Relaxed structures: InPS2Se2

In InPS2Se2, one In atom in 6 was replaced by Si, Zn or Sn. All runs used one cell of 36 atoms, in which the atoms and the lattice relaxed.

InPS2Se2 (P1), relaxed in r2SCAN:
36
Lattice="-8.7674 3.0876 4.6556 -8.9312 -3.0607 -4.6218 0.1918 -5.6623 9.3125" pbc="T T T"
Se -13.24 -1.826 -1.153
Se -7.341 -1.835 -1.164
In -11.806 0.014 0.02
In -5.906 0.005 0.009
In -0.007 -0.004 -0.002
Se -15.842 -1.386 1.199
Se -9.943 -1.395 1.188
Se -4.043 -1.404 1.177
S -7.595 -4.525 1.268
P -2.827 0.048 2.33
P -8.727 0.057 2.341
P -8.712 -5.848 2.359
P -14.626 0.066 2.352
S -7.422 -1.077 3.446
S -1.523 -1.086 3.435
S -7.408 -6.982 3.464
Se -10.195 -4.662 3.497
Se -4.295 -4.671 3.486
S -13.322 -1.068 3.457
Se -10.209 1.243 3.48
In -14.66 -2.813 4.682
In -8.76 -2.822 4.671
In -2.861 -2.831 4.66
Se -12.796 -4.222 5.85
Se -6.897 -4.231 5.839
Se -0.997 -4.24 5.827
S -10.449 -7.352 5.93
S -4.564 -1.456 5.901
S -10.463 -1.447 5.913
P -11.58 -2.77 7.003
P -5.681 -2.779 6.992
S -10.276 -3.904 8.108
S -4.377 -3.913 8.097
Se -7.163 -1.592 8.131
S -13.317 -4.273 10.575
S -7.418 -4.282 10.563

Si substituting for In in InPS2Se2 (P1), 1 in 6, relaxed in r2SCAN:
36
Lattice="-8.7248 3.1656 4.6626 -8.8761 -3.0988 -4.6319 0.2055 -5.6151 9.2264" pbc="T T T"
Se -7.377 -1.858 -1.177
Se -13.206 -1.845 -1.225
In -11.798 -0.021 -0.024
Se -15.798 -1.408 1.18
Se -9.914 -1.371 1.168
Se -4.049 -1.431 1.19
S -7.249 -4.553 1.313
P -8.558 -5.871 2.33
P -8.688 0.122 2.266
P -2.829 0.062 2.286
P -14.672 0.036 2.405
Se -10.044 -4.562 3.315
S -7.374 -0.97 3.395
S -1.483 -1.041 3.368
Se -10.177 1.317 3.388
S -7.301 -7.013 3.462
Se -4.21 -4.661 3.541
S -13.457 -1.169 3.65
In -8.666 -2.758 4.619
In -8.773 3.123 4.638
In -2.793 -2.76 4.654
Si -14.66 -2.636 4.749
Se -6.832 -4.212 5.675
Se -12.955 -3.905 5.689
S -10.408 -7.335 5.763
Se -0.944 -4.181 5.824
S -4.48 -1.419 5.863
S -10.36 -1.343 5.864
P -5.582 -2.789 6.942
P -11.54 -2.622 6.926
S -4.234 -4.033 7.898
S -10.288 -3.947 7.865
Se -6.97 -1.123 8.425
In -5.658 -5.631 9.173
S -7.373 -4.204 10.353
S -13.192 -4.321 10.647

Si substituting for In in InPS2Se2 (P1), 1 in 6, relaxed in PBEsol:
36
Lattice="-8.5793 3.0223 4.5457 -8.7381 -2.9905 -4.5129 0.1899 -5.5405 9.0943" pbc="T T T"
Se -13.078 -1.824 -1.163
Se -7.341 -1.872 -1.091
In -11.591 -0.026 -0.02
S -7.182 -4.494 1.145
Se -15.503 -1.507 1.066
Se -9.716 -1.458 1.092
Se -3.957 -1.456 1.063
P -2.793 0.045 2.217
P -8.556 0.064 2.232
P -8.401 -5.795 2.311
P -14.438 -0.038 2.335
Se -9.895 -4.502 3.334
S -1.427 -1.032 3.319
S -7.197 -1 3.356
Se -10.101 1.163 3.386
S -13.174 -1.265 3.539
Se -4.29 -4.588 3.623
In -8.622 2.988 4.512
Si -14.367 -2.741 4.606
In -8.56 -2.671 4.649
In -2.76 -2.724 4.61
Se -12.688 -4.012 5.527
S -10.258 -7.117 5.722
Se -6.726 -4.122 5.795
S -10.296 -1.241 5.805
S -4.416 -1.247 5.761
P -11.41 -2.605 6.852
P -5.436 -2.631 6.878
S -10.077 -3.874 7.774
S -4.101 -3.781 7.927
S -15.671 -3.853 7.999
Se -6.927 -1.372 8.168
In -5.599 -5.518 8.994
S -7.306 -4.117 10.213
Se -9.495 -1.217 10.232
S -13.005 -4.244 10.495

Si substituting for In in InPS2Se2 (P1), 1 in 6, relaxed in r2SCAN+D3(BJ):
36
Lattice="-8.558 3.0808 4.6723 -8.6944 -3.0237 -4.6138 0.1842 -5.5016 9.2382" pbc="T T T"
Se -12.989 -1.794 -1.213
Se -7.274 -1.816 -1.165
In -11.559 -0.009 -0.003
Se -15.481 -1.438 1.197
Se -9.727 -1.407 1.189
Se -3.966 -1.445 1.189
S -7.121 -4.423 1.307
P -8.393 -5.755 2.348
P -8.523 0.101 2.283
P -2.775 0.063 2.288
P -14.386 0.026 2.42
Se -9.892 -4.484 3.357
S -7.186 -0.966 3.405
S -1.419 -1.021 3.375
Se -10.031 1.253 3.417
S -7.11 -6.877 3.467
Se -4.183 -4.578 3.562
S -13.154 -1.16 3.663
In -8.609 3.043 4.647
In -8.503 -2.7 4.653
In -2.754 -2.7 4.667
Si -14.372 -2.602 4.766
Se -6.702 -4.173 5.722
Se -12.685 -3.887 5.699
S -10.216 -7.127 5.8
Se -0.952 -4.157 5.84
S -10.164 -1.266 5.898
S -4.414 -1.333 5.872
P -5.476 -2.719 6.964
P -11.313 -2.574 6.954
S -10.035 -3.863 7.901
S -4.112 -3.918 7.944
Se -6.899 -1.139 8.422
In -5.564 -5.502 9.192
S -7.267 -4.083 10.382
S -12.963 -4.19 10.669

Zn substituting for In in InPS2Se2 (P1), 1 in 6, relaxed in r2SCAN:
36
Lattice="-8.6708 3.0381 4.6508 -8.8603 -3.0514 -4.6449 0.1909 -5.5936 9.3231" pbc="T T T"
Se -13.16 -1.817 -1.201
Se -7.317 -1.831 -1.18
In -17.52 -0.022 0.021
In -11.713 -0.01 0.005
In -5.855 -0.018 -0.017
S -7.455 -4.581 1.165
Se -15.706 -1.463 1.212
Se -9.871 -1.428 1.192
Se -4.003 -1.427 1.171
P -8.566 -5.818 2.305
P -8.656 0.042 2.323
P -2.808 0.043 2.324
P -14.483 -0.022 2.392
Se -10.079 -4.611 3.406
S -7.339 -1.07 3.431
S -1.494 -1.065 3.442
S -7.302 -6.933 3.474
Se -4.292 -4.605 3.468
S -13.234 -1.135 3.525
Se -10.133 1.23 3.467
Zn -14.461 -2.778 4.684
In -8.671 -2.809 4.67
In -2.806 -2.835 4.669
Se -12.753 -4.163 5.779
S -10.369 -7.272 5.914
Se -6.841 -4.191 5.904
S -10.386 -1.445 5.885
S -4.501 -1.433 5.885
P -11.515 -2.781 6.959
P -5.624 -2.706 7.028
S -10.194 -3.876 8.089
S -4.316 -3.86 8.115
Se -7.002 -1.414 8.149
S -7.362 -4.227 10.542
Se -9.62 -1.212 10.487
S -13.227 -4.271 10.589

Zn substituting for In in InPS2Se2 (P1), 1 in 6, relaxed in PBEsol:
36
Lattice="-8.4726 2.9539 4.5874 -8.6641 -2.9586 -4.5987 0.1983 -5.4914 9.2527" pbc="T T T"
Se -12.951 -1.785 -1.183
Se -7.239 -1.815 -1.161
In -17.127 -0.015 0.001
Se -15.322 -1.511 1.138
Se -9.62 -1.47 1.123
Se -3.889 -1.478 1.107
S -7.269 -4.382 1.204
P -8.361 -5.674 2.315
P -14.157 -0.035 2.349
P -8.462 0.036 2.277
P -2.753 0.027 2.29
S -7.115 -1.045 3.39
S -1.407 -1.046 3.416
Se -9.984 1.166 3.436
S -7.058 -6.771 3.471
Se -9.932 -4.565 3.455
Se -4.275 -4.547 3.506
S -12.88 -1.115 3.496
In -2.748 -2.781 4.647
Zn -14.151 -2.712 4.642
In -8.488 -2.743 4.628
Se -12.423 -4.123 5.671
Se -6.631 -4.147 5.796
S -10.147 -7.049 5.863
S -10.14 -1.328 5.854
S -4.375 -1.316 5.859
P -11.245 -2.718 6.894
P -5.485 -2.638 6.969
S -9.886 -3.784 8.02
S -4.148 -3.772 8.055
Se -6.922 -1.411 8.106
In -11.246 -5.493 9.231
In -5.529 -5.513 9.209
Se -9.349 -1.271 10.339
S -7.192 -4.091 10.433
S -12.93 -4.14 10.482

Zn substituting for In in InPS2Se2 (P1), 1 in 6, relaxed in r2SCAN+D3(BJ):
36
Lattice="-8.5113 2.9818 4.6578 -8.679 -2.9852 -4.624 0.1754 -5.4936 9.3171" pbc="T T T"
Se -12.949 -1.779 -1.19
Se -7.217 -1.798 -1.183
In -17.181 -0.008 0.042
S -7.309 -4.432 1.2
Se -15.401 -1.478 1.227
Se -9.677 -1.451 1.199
Se -3.929 -1.453 1.173
P -8.397 -5.696 2.33
P -8.489 0.038 2.326
P -2.76 0.037 2.321
P -14.204 -0.022 2.408
S -7.156 -1.052 3.433
S -1.43 -1.045 3.442
S -7.112 -6.795 3.489
Se -9.935 -4.544 3.451
Se -4.259 -4.534 3.488
S -12.944 -1.115 3.543
Se -9.985 1.196 3.469
In -2.766 -2.774 4.676
Zn -14.206 -2.713 4.704
In -8.517 -2.745 4.682
Se -12.501 -4.11 5.784
S -10.185 -7.095 5.92
Se -6.699 -4.144 5.9
S -10.182 -1.357 5.921
S -4.418 -1.349 5.902
P -11.295 -2.718 6.976
P -5.518 -2.645 7.036
S -9.956 -3.795 8.101
S -4.192 -3.779 8.12
Se -6.929 -1.406 8.17
In -11.306 -5.496 9.334
In -5.564 -5.507 9.3
S -7.24 -4.113 10.537
Se -9.444 -1.227 10.493
S -12.985 -4.154 10.601

Sn substituting for In in InPS2Se2 (P1), 1 in 6, relaxed in r2SCAN:
36
Lattice="-8.9899 3.1527 4.6182 -9.0772 -2.9879 -4.5211 0.2079 -5.6958 9.1978" pbc="T T T"
Se -7.425 -1.815 -1.136
Se -13.462 -1.73 -1.136
In -6.031 0.05 0.05
In -12.046 0.095 0.082
Se -4.126 -1.383 1.122
Se -16.164 -1.267 1.182
Se -10.16 -1.34 1.189
S -8.023 -4.374 1.295
P -2.892 0.04 2.29
P -8.919 0.104 2.325
P -14.924 0.157 2.345
P -8.999 -5.752 2.395
Se -4.339 -4.735 3.35
S -7.606 -6.865 3.43
S -1.619 -1.112 3.406
S -13.62 -1.006 3.41
S -7.609 -1.032 3.42
Se -10.403 1.31 3.438
Se -10.466 -4.606 3.633
In -2.973 -2.868 4.605
In -8.925 -2.77 4.674
Sn -14.925 -2.636 4.977
Se -12.763 -4.172 5.621
Se -1.113 -4.261 5.795
Se -7.023 -4.186 5.781
S -4.664 -1.453 5.811
S -10.597 -7.335 5.907
S -10.553 -1.353 5.967
P -11.715 -2.723 6.94
P -5.794 -2.738 6.934
S -4.494 -3.89 8.027
S -10.47 -3.816 8.144
Se -7.227 -1.503 8.076
In -17.844 -5.527 9.29
S -7.573 -4.279 10.437
S -13.592 -4.217 10.455

Sn substituting for In in InPS2Se2 (P1), 1 in 6, relaxed in PBEsol:
36
Lattice="-8.8409 3.0843 4.5365 -8.9151 -2.9002 -4.4341 0.2078 -5.6062 9.0647" pbc="T T T"
Se -7.379 -1.789 -1.08
Se -13.302 -1.704 -1.086
In -11.851 0.105 0.107
In -5.932 0.061 0.06
Se -9.956 -1.375 1.136
Se -4.015 -1.415 1.052
Se -15.844 -1.287 1.119
S -7.898 -4.188 1.286
P -2.84 0.044 2.246
P -8.773 0.113 2.288
P -14.676 0.163 2.331
P -8.836 -5.62 2.363
Se -4.342 -4.676 3.315
S -7.405 -6.701 3.393
S -1.535 -1.077 3.366
S -13.353 -0.976 3.411
S -7.423 -0.982 3.387
Se -10.304 1.261 3.405
Se -10.353 -4.526 3.607
In -2.922 -2.823 4.529
In -8.761 -2.714 4.611
Sn -14.674 -2.575 4.992
Se -12.524 -4.172 5.508
Se -6.854 -4.168 5.648
S -4.579 -1.366 5.717
S -10.408 -7.111 5.832
S -10.386 -1.276 5.869
P -11.52 -2.683 6.831
P -5.687 -2.683 6.832
S -4.355 -3.82 7.916
Se -7.165 -1.509 7.986
S -10.249 -3.729 8.057
In -17.528 -5.414 9.161
Se -9.876 -1.167 10.172
S -13.364 -4.08 10.332
S -7.46 -4.14 10.273

Sn substituting for In in InPS2Se2 (P1), 1 in 6, relaxed in r2SCAN+D3(BJ):
36
Lattice="-8.8469 3.1035 4.6097 -8.9154 -2.923 -4.4914 0.1993 -5.5924 9.1606" pbc="T T T"
Se -7.344 -1.786 -1.119
Se -13.276 -1.695 -1.119
In -11.851 0.108 0.102
In -5.935 0.06 0.061
Se -4.052 -1.4 1.114
Se -9.988 -1.352 1.193
Se -15.887 -1.274 1.188
S -7.89 -4.237 1.285
P -2.844 0.044 2.278
P -8.774 0.114 2.324
P -8.834 -5.633 2.387
P -14.679 0.163 2.361
Se -4.307 -4.656 3.349
S -7.423 -6.727 3.416
S -1.55 -1.081 3.391
S -13.36 -0.986 3.422
S -7.438 -0.996 3.412
Se -10.277 1.282 3.442
Se -10.316 -4.521 3.625
In -2.924 -2.808 4.59
In -8.773 -2.703 4.669
Sn -14.673 -2.567 5.008
Se -12.56 -4.141 5.631
Se -1.079 -4.224 5.756
Se -6.9 -4.139 5.774
S -4.591 -1.373 5.789
S -10.426 -7.143 5.885
S -10.4 -1.279 5.939
P -11.526 -2.666 6.926
P -5.692 -2.671 6.919
S -4.376 -3.812 8.002
S -10.258 -3.734 8.124
Se -7.142 -1.464 8.065
In -17.547 -5.402 9.272
S -13.381 -4.085 10.439
S -7.468 -4.146 10.395
